Relaxed structures: Ta3AlC2

Biaxial strain was applied to Ta3AlC2 in the (0001) plane. Positive strain is tensile. The atoms and the rest of the lattice relaxed, so that the only stress is the imposed one.

Ta3AlC2 (P63/mmc), -1% biaxial strain in the (0001) plane, relaxed in PBEsol (VASP):
{"group": "P6_3/mmc", "cell": {"a": 3.046, "c": 19.261}, "sites": [["Al", "2b", 0, 0, 0.25], ["C", "4f", "1/3", "2/3", 0.5683], ["Ta", "2a", 0, 0, 0], ["Ta", "4f", "1/3", "2/3", 0.1341]]}

Ta3AlC2 (P63/mmc), +1% biaxial strain in the (0001) plane, relaxed in PBEsol (VASP):
{"group": "P6_3/mmc", "cell": {"a": 3.108, "c": 18.994}, "sites": [["Al", "2b", 0, 0, 0.25], ["C", "4f", "1/3", "2/3", 0.5685], ["Ta", "2a", 0, 0, 0], ["Ta", "4f", "1/3", "2/3", 0.1338]]}

Ta3AlC2 (P63/mmc), +2% biaxial strain in the (0001) plane, relaxed in PBEsol (VASP):
{"group": "P6_3/mmc", "cell": {"a": 3.139, "c": 18.842}, "sites": [["Al", "2b", 0, 0, 0.25], ["C", "4f", "1/3", "2/3", 0.5687], ["Ta", "2a", 0, 0, 0], ["Ta", "4f", "1/3", "2/3", 0.1336]]}

Ta3AlC2 (P63/mmc), +2% biaxial strain in the (0001) plane, other dimensions held, relaxed in PBEsol (VASP):
{"group": "P6_3/mmc", "cell": {"a": 3.139, "c": 19.127}, "sites": [["Al", "2b", 0, 0, 0.25], ["C", "4f", "1/3", "2/3", 0.5682], ["Ta", "2a", 0, 0, 0], ["Ta", "4f", "1/3", "2/3", 0.1329]]}
